Magnetic moments of CrRh3Pb3Sn2 (Fmmm)

The starting structure is that of Rh4Pb5 (Fmmm), with the Rh on one of its sites replaced by Cr, and the Pb on one of its sites replaced by Sn.

VASP relaxed the atoms and the lattice in PBE, with PBE PAW potentials (Cr_pv, Rh_pv, Sn_d, Pb_d), a 520 eV cutoff, Gaussian smearing of 0.1 eV and 5×5×5 k-points along the computed cell's own vectors. The spins are collinear and spin–orbit coupling is left out, so no moment has an orbital part. An atom's moment is the part within a sphere round it, so the atoms' moments needn't add up to the cell's. In a test, such moments on V to Ni lay typically 0.2 to 0.4 μB from measured ordered moments. In a test, a search of spin orders like the one below ended with antiparallel spins for three in four known antiferromagnets, and with parallel ones for seven in eight ferromagnets.

Computing times, on virtual CPUs of a shared Intel Xeon server
Method | k-points | Work | Runs | Total CPU time
PBE (VASP) | 5×5×5 | 1 cell of 18 atoms, relaxed | 4 | 5.5 h
A total includes any relaxation, mostly from another method's geometry, and further runs for band edges, spin states, other properties or references, whose cells and meshes can differ.

The PBE formation energy is against the pure elements, each relaxed by the same method, and has no fitted corrections. In a test on known compounds, such values lay typically 0.05 eV per atom from measured enthalpies, and over 0.18 in one case of ten. It doesn't show whether the crystal is stable against other compounds.

The crystal is orthorhombic (Fmmm). Its 18-atom cell in fractional coordinates:
a, b, c = 5.674, 5.674, 13.738 Å; α, β, γ = 96.24°, 83.76°, 61.71°
Cr 0.0867 0.9133 0.8265
Cr 0.9133 0.0867 0.1735
Rh 0.75 0.75 0.5
Rh 0.5864 0.9136 0.8272
Rh 0.4136 0.0864 0.1728
Rh 0.0864 0.4136 0.8272
Rh 0.9136 0.5864 0.1728
Rh 0.25 0.25 0.5
Sn 0.9978 0.3359 0.3381
Sn 0.3359 0.9978 0.6619
Sn 0.6641 0.0022 0.3381
Sn 0.0022 0.6641 0.6619
Pb 0.1685 0.1685 0
Pb 0.5903 0.4097 0.8194
Pb 0.8315 0.8315 0
Pb 0.4097 0.5903 0.1806
Pb 0.7128 0.2872 0.5745
Pb 0.2872 0.7128 0.4255

Spin moments in μB, in the same order of atoms:
PBE: 3.12 3.12 −0.04 0.08 0.08 0.08 0.08 −0.04 −0.04 −0.04 −0.04 −0.04 −0.03 −0.05 −0.03 −0.05 −0.01 −0.01

Property | Method and value
Net spin moment of the 18-atom cell | PBE gives 6.40 μB
Formation energy | PBE gives −0.113 eV/atom
Volume | PBE gives 21.14 Å³ per atom

In PBE the state given has parallel spins, and no gap or one of under 0.1 eV. Its spins started with sizes of 3 μB on Cr. The crystal was first relaxed from a start with parallel spins, and one other pattern of signs was then tried at that geometry. The first state is the one given. The other had antiparallel spins that cancel, and lay 60 meV per atom of Cr above it. An order that wasn't tried may lie lower. The relaxation kept the symmetry of the atoms and their starting spins. Any distortions of under 0.02 Å were then averaged out.